Relaxed structures: MgGaAlSe2STe

In MgGaAlSe2STe, every Al atom was replaced by B, Sc or In. Each began in the structure of MgGaAlSe2STe, and the atoms and the lattice relaxed within its symmetry.

MgGaBSe2STe (P1), relaxed in PBEsol (VASP):
7
Lattice="5.7645 0.0187 -0.0561 -0.1231 6.0518 0.071 -2.8213 -2.8313 4.7082" pbc="T T T"
Ga 2.893 2.918 0.067
Se 4.227 1.411 1.405
Te 1.565 4.598 1.551
B 3.078 0.07 2.472
Se 1.634 1.282 3.352
S -1.465 -1.053 3.473
Mg 2.776 3.284 4.543

MgGaBSe2STe (P1), relaxed in r2SCAN (VASP):
7
Lattice="5.7845 -0.0021 -0.0475 -0.1453 6.0424 0.0619 -2.8131 -2.8246 4.7977" pbc="T T T"
Ga 2.893 2.904 0.06
Se 4.217 1.379 1.399
Te 1.561 4.585 1.542
B 3.087 0.054 2.524
S -1.48 -1.041 3.549
Se 1.661 1.267 3.452
Mg 2.802 3.259 4.661

MgGaScSe2STe (P1), relaxed in PBEsol (VASP):
7
Lattice="5.5866 -0.0163 -0.0389 -0.1555 5.8771 -0.0352 -2.6969 -2.8302 5.8628" pbc="T T T"
Ga 2.79 2.819 0.006
Se 4.281 1.564 1.43
Te 1.255 4.156 1.639
Sc 3.03 0.052 3.066
Se 1.266 1.452 4.317
S -1.149 -1.376 4.486
Mg -2.808 3.058 5.768

MgGaScSe2STe (P1), relaxed in r2SCAN (VASP):
7
Lattice="5.6522 -0.0166 -0.0355 -0.1575 5.9055 -0.0224 -2.7241 -2.8302 5.9663" pbc="T T T"
Ga 2.825 2.835 0.009
Se 4.292 1.533 1.423
Te 1.301 4.2 1.636
Sc 3.056 0.054 3.121
Se 1.331 1.453 4.454
S -1.19 -1.338 4.605
Mg -2.831 3.092 5.893

MgGaInSe2STe (P1), relaxed in PBEsol (VASP):
7
Lattice="5.6403 0.021 -0.0262 -0.1181 5.8953 0.0101 -2.7302 -2.8144 5.7032" pbc="T T T"
Ga 2.848 2.845 0.036
Se 4.405 1.654 1.464
Te 1.239 4.12 1.657
In 2.985 0.055 2.938
Se 1.286 1.551 4.251
S -1.109 -1.354 4.362
Mg -2.786 3.105 5.644

MgGaInSe2STe (P1), relaxed in r2SCAN (VASP):
7
Lattice="5.7088 0.0137 -0.0243 -0.1273 5.9376 0.0098 -2.7574 -2.8313 5.7734" pbc="T T T"
Ga 2.878 2.861 0.032
Se 4.413 1.622 1.446
Te 1.289 4.185 1.638
In 3.025 0.052 2.984
Se 1.343 1.533 4.34
S -1.157 -1.337 4.447
Mg -2.824 3.133 5.721

MgGaScSe2STe (P1), held on the lattice of MgGaAlSe2STe, relaxed in HSE06 (VASP):
7
Lattice="5.7329 -0.0144 -0.028 -0.1571 5.9537 0.0202 -2.7603 -2.8148 5.4094" pbc="T T T"
Ga 2.865 2.848 0.037
Se 4.425 1.617 1.377
Te 1.292 4.216 1.577
Sc 3.075 0.07 2.868
Se 1.304 1.54 3.991
S -1.149 -1.37 4.123
Mg 2.848 3.138 5.332

MgGaScSe2STe (P1), held on the lattice of MgGaAlSe2STe, relaxed in PBEsol (VASP):
7
Lattice="5.6853 -0.0086 -0.0328 -0.15 5.925 0.0125 -2.7449 -2.8111 5.3671" pbc="T T T"
Ga 2.844 2.83 0.029
Se 4.418 1.643 1.397
Te 1.269 4.183 1.587
Sc 3.056 0.074 2.852
Se 1.25 1.544 3.913
S -1.115 -1.404 4.059
Mg 2.811 3.121 5.266

MgGaScSe2STe (P1), held on the lattice of MgGaAlSe2STe, relaxed in r2SCAN (VASP):
7
Lattice="5.7328 -0.0099 -0.0288 -0.1525 5.955 0.0161 -2.7631 -2.8215 5.4252" pbc="T T T"
Ga 2.869 2.848 0.031
Se 4.423 1.619 1.379
Te 1.3 4.223 1.572
Sc 3.076 0.072 2.878
Se 1.3 1.54 4.005
S -1.148 -1.383 4.138
Mg 2.846 3.14 5.341
